Relaxed structures: Ge3SSeTe

One point defect at a time was put into Ge3SSeTe: Ge-on-S antisite; Se vacancy; Te-on-Se antisite. The perfect cell has 24 atoms. Its lattice was held, and the atoms relaxed.

A neutral Ge-on-S antisite in Ge3SSeTe (P3m1), 24-atom cell, relaxed in PBEsol (GPAW):
{"group": "P3m1", "cell": {"a": 7.904, "c": 9.862}, "sites": [["Ge", "1a", 0, 0, 0.3338], ["Ge", "1b", "1/3", "2/3", 0.4999], ["Ge", "1b", "1/3", "2/3", 0.9986], ["Ge", "1c", "2/3", "1/3", 0.6337], ["Ge", "3d", 0.0122, 0.5061, 0.3326], ["Ge", "3d", 0.1665, 0.333, 0.629], ["Ge", "3d", 0.3362, 0.1681, 0.0045], ["S", "3d", 0.3267, 0.1634, 0.5097], ["Se", "1c", "2/3", "1/3", 0.1859], ["Se", "3d", 0.1657, 0.3314, 0.1882], ["Te", "1a", 0, 0, 0.8427], ["Te", "3d", 0.5009, 0.0017, 0.8378]]}

A neutral Se vacancy in Ge3SSeTe (P3m1), 24-atom cell, relaxed in PBEsol (GPAW):
23
Lattice="7.9044 0 0 -3.9522 6.8454 0 0 0 9.8618" pbc="T T T"
Ge 7.78 0.055 0.008
Ge 4.028 0.096 0.175
Ge 2.101 3.285 0.477
Se 5.809 1.114 1.802
Se -0.017 4.484 1.916
Se 3.86 4.599 1.858
Ge 0.697 2.199 2.926
Ge 3.599 2.369 3.103
Ge 1.949 5.851 3.293
Ge -1.829 5.631 3.453
S 1.812 3.273 4.832
S -2.007 3.682 4.878
S -0.127 6.787 4.963
S 3.864 6.804 5.065
Ge 1.94 1.186 6.23
Ge -0.161 4.619 6.201
Ge 4.086 4.664 6.289
Ge 6.028 0.999 6.523
Te -0.02 2.308 8.238
Te -2.045 5.689 8.223
Te 3.849 2.26 8.309
Te 1.907 5.666 8.353
Ge 5.907 3.439 9.842

A neutral Te-on-Se antisite in Ge3SSeTe (P3m1), 24-atom cell, relaxed in PBEsol (GPAW):
{"group": "P3m1", "cell": {"a": 7.904, "c": 9.862}, "sites": [["Ge", "1a", 0, 0, 0.6297], ["Ge", "1b", "1/3", "2/3", 0.3322], ["Ge", "1c", "2/3", "1/3", 0.0007], ["Ge", "3d", 0.0039, 0.502, 0.6318], ["Ge", "3d", 0.1682, 0.3363, 0.9961], ["Ge", "3d", 0.3479, 0.1739, 0.3367], ["S", "1c", "2/3", "1/3", 0.5135], ["S", "3d", 0.1666, 0.3333, 0.5086], ["Se", "3d", 0.5004, 0.0007, 0.1925], ["Te", "1a", 0, 0, 0.1877], ["Te", "1b", "1/3", "2/3", 0.8296], ["Te", "3d", 0.3341, 0.1671, 0.8367]]}
